Relaxed structures: Ru3Pt

Films of Ru3Pt with (100) faces were cut to different thicknesses. Each has the bulk's composition, and bare surfaces. Indices refer to the conventional cell of the ordered crystal (Imm2). On the hexagonal axes of the simpler crystal in which Ru and Pt aren't told apart, (100) is of the type {11-20}. The in-plane lattice was held at the bulk's, and all atoms relaxed.

The (100) surface of Ru3Pt (Imm2), 4.1 Å film, relaxed in PBEsol (VASP):
12
Lattice="8.6225 0 0 0 4.6951 0 0 0 15.7119" pbc="T T F"
Pt 0 0.81 6.442
Ru 2.204 4.042 6.641
Ru 6.419 4.042 6.641
Ru 4.311 0.509 6.676
Ru 1.993 1.678 7.856
Ru 6.629 1.678 7.856
Pt 4.311 2.813 7.856
Ru 0 3.195 7.856
Ru 4.311 0.509 9.036
Ru 2.204 4.042 9.071
Ru 6.419 4.042 9.071
Pt 0 0.81 9.27

The (100) surface of Ru3Pt (Imm2), 5.4 Å film, relaxed in PBEsol (VASP):
16
Lattice="8.6225 0 0 0 4.6951 0 0 0 17.0678" pbc="T T F"
Pt 0 0.701 6.464
Ru 4.311 0.654 6.703
Ru 2.204 4.034 6.686
Ru 6.419 4.034 6.686
Ru 2.077 1.641 7.832
Ru 6.546 1.641 7.832
Pt 4.311 2.992 7.807
Ru 0 3.084 7.819
Ru 4.311 0.737 9.249
Ru 2.234 3.988 9.235
Ru 6.388 3.988 9.235
Pt 0 0.645 9.261
Ru 2.107 1.686 10.382
Ru 6.515 1.686 10.382
Ru 0 3.001 10.364
Pt 4.311 3.048 10.604

The (100) surface of Ru3Pt (Imm2), 6.8 Å film, relaxed in PBEsol (VASP):
20
Lattice="8.6225 0 0 0 4.6951 0 0 0 18.4238" pbc="T T F"
Pt 0 0.787 6.451
Ru 4.311 0.645 6.659
Ru 2.174 4.004 6.661
Ru 6.448 4.004 6.661
Ru 2.097 1.627 7.836
Ru 6.526 1.627 7.836
Pt 4.311 2.987 7.79
Ru 0 3.146 7.838
Ru 4.311 0.718 9.212
Pt 0 0.785 9.212
Ru 2.192 3.895 9.212
Ru 6.43 3.895 9.212
Ru 2.097 1.627 10.588
Ru 6.526 1.627 10.588
Pt 4.311 2.987 10.634
Ru 0 3.146 10.586
Ru 4.311 0.645 11.765
Ru 2.174 4.004 11.763
Ru 6.448 4.004 11.763
Pt 0 0.787 11.973

The (100) surface of Ru3Pt (Imm2), 8.1 Å film, relaxed in PBEsol (VASP):
24
Lattice="8.6225 0 0 0 4.6951 0 0 0 19.7797" pbc="T T F"
Pt 0 0.762 6.487
Ru 4.311 0.672 6.672
Ru 2.179 3.984 6.659
Ru 6.443 3.984 6.659
Ru 2.122 1.63 7.838
Ru 6.501 1.63 7.838
Pt 4.311 3.017 7.819
Ru 0 3.117 7.808
Pt 0 0.775 9.197
Ru 4.311 0.768 9.22
Ru 2.158 3.916 9.206
Ru 6.464 3.916 9.206
Ru 2.153 1.569 10.574
Ru 6.469 1.569 10.574
Ru 0 3.116 10.56
Pt 4.311 3.123 10.582
Ru 2.189 3.977 11.942
Ru 6.433 3.977 11.942
Pt 0 0.669 11.96
Ru 4.311 0.77 11.971
Ru 2.132 1.636 13.12
Ru 6.49 1.636 13.12
Ru 0 3.019 13.108
Pt 4.311 3.109 13.292
